Relaxed structures: NbFeB4

One point defect at a time was put into NbFeB4: Fe vacancy; Nb vacancy; O interstitial. The perfect cell has 24 atoms. Its lattice was held, and the atoms relaxed.

NbFeB4 (P6/mmm), relaxed in r2SCAN:
{"group": "P6/mmm", "cell": {"a": 3.087, "c": 5.873}, "sites": [["B", "4h", "1/3", "2/3", 0.28], ["Fe", "1b", 0, 0, 0.5], ["Nb", "1a", 0, 0, 0]]}

NbFeB4 (P6/mmm), relaxed in r2SCAN+rVV10:
{"group": "P6/mmm", "cell": {"a": 3.085, "c": 5.857}, "sites": [["B", "4h", "1/3", "2/3", 0.2802], ["Fe", "1b", 0, 0, 0.5], ["Nb", "1a", 0, 0, 0]]}

A neutral Fe vacancy in NbFeB4 (P6/mmm), 24-atom cell, relaxed in r2SCAN:
{"group": "P6/mmm", "cell": {"a": 6.173, "c": 5.873}, "sites": [["B", "4h", "1/3", "2/3", 0.2745], ["B", "12o", 0.1666, 0.3332, 0.2833], ["Fe", "3g", 0, 0.5, 0.5], ["Nb", "1a", 0, 0, 0], ["Nb", "3f", 0, 0.5, 0]]}

A neutral Fe vacancy in NbFeB4 (P6/mmm), 24-atom cell, relaxed in PBEsol:
{"group": "P6/mmm", "cell": {"a": 6.18, "c": 5.786}, "sites": [["B", "4h", "1/3", "2/3", 0.2759], ["B", "12o", 0.1665, 0.3331, 0.2846], ["Fe", "3g", 0, 0.5, 0.5], ["Nb", "1a", 0, 0, 0], ["Nb", "3f", 0, 0.5, 0]]}

A neutral Fe vacancy in NbFeB4 (P6/mmm), 24-atom cell, relaxed in r2SCAN+rVV10:
{"group": "P6/mmm", "cell": {"a": 6.17, "c": 5.857}, "sites": [["B", "4h", "1/3", "2/3", 0.2748], ["B", "12o", 0.1666, 0.3331, 0.2837], ["Fe", "3g", 0, 0.5, 0.5], ["Nb", "1a", 0, 0, 0], ["Nb", "3f", 0, 0.5, 0]]}

A neutral Nb vacancy in NbFeB4 (P6/mmm), 24-atom cell, relaxed in r2SCAN:
{"group": "P6/mmm", "cell": {"a": 6.173, "c": 5.873}, "sites": [["B", "4h", "1/3", "2/3", 0.2813], ["B", "12o", 0.1637, 0.3274, 0.2737], ["Fe", "1b", 0, 0, 0.5], ["Fe", "3g", 0, 0.5, 0.5], ["Nb", "3f", 0, 0.5, 0]]}

A neutral Nb vacancy in NbFeB4 (P6/mmm), 24-atom cell, relaxed in PBEsol:
{"group": "P6/mmm", "cell": {"a": 6.18, "c": 5.786}, "sites": [["B", "4h", "1/3", "2/3", 0.2827], ["B", "12o", 0.1637, 0.3274, 0.2745], ["Fe", "1b", 0, 0, 0.5], ["Fe", "3g", 0, 0.5, 0.5], ["Nb", "3f", 0, 0.5, 0]]}

A neutral Nb vacancy in NbFeB4 (P6/mmm), 24-atom cell, relaxed in r2SCAN+rVV10:
{"group": "P6/mmm", "cell": {"a": 6.17, "c": 5.857}, "sites": [["B", "4h", "1/3", "2/3", 0.2816], ["B", "12o", 0.1637, 0.3273, 0.2737], ["Fe", "1b", 0, 0, 0.5], ["Fe", "3g", 0, 0.5, 0.5], ["Nb", "3f", 0, 0.5, 0]]}

A neutral O interstitial in NbFeB4 (P6/mmm), 24-atom cell, relaxed in r2SCAN:
{"group": "P-6m2", "cell": {"a": 6.173, "c": 5.873}, "sites": [["B", "2g", 0, 0, 0.3418], ["B", "2h", "1/3", "2/3", 0.2749], ["B", "6n", 0.3428, 0.1714, 0.2915], ["B", "6n", 0.5009, 0.0019, 0.281], ["Fe", "1f", "2/3", "1/3", 0.5], ["Fe", "3k", 0.171, 0.3421, 0.5], ["Nb", "1e", "2/3", "1/3", 0], ["Nb", "3j", 0.1798, 0.3597, 0], ["O", "1a", 0, 0, 0]]}

A neutral O interstitial in NbFeB4 (P6/mmm), 24-atom cell, relaxed in PBEsol:
{"group": "P-6m2", "cell": {"a": 6.18, "c": 5.786}, "sites": [["B", "2h", "1/3", "2/3", 0.3369], ["B", "2i", "2/3", "1/3", 0.2769], ["B", "6n", 0.1621, 0.3242, 0.2917], ["B", "6n", 0.332, 0.166, 0.2825], ["Fe", "1b", 0, 0, 0.5], ["Fe", "3k", 0.5039, 0.0079, 0.5], ["Nb", "1a", 0, 0, 0], ["Nb", "3j", 0.5134, 0.0269, 0], ["O", "1c", "1/3", "2/3", 0]]}

A neutral O interstitial in NbFeB4 (P6/mmm), 24-atom cell, relaxed in r2SCAN+rVV10:
{"group": "P-6m2", "cell": {"a": 6.17, "c": 5.857}, "sites": [["B", "2h", "1/3", "2/3", 0.3407], ["B", "2i", "2/3", "1/3", 0.2755], ["B", "6n", 0.162, 0.324, 0.2915], ["B", "6n", 0.3315, 0.1658, 0.2813], ["Fe", "1b", 0, 0, 0.5], ["Fe", "3k", 0.5042, 0.0084, 0.5], ["Nb", "1a", 0, 0, 0], ["Nb", "3j", 0.5133, 0.0265, 0], ["O", "1c", "1/3", "2/3", 0]]}
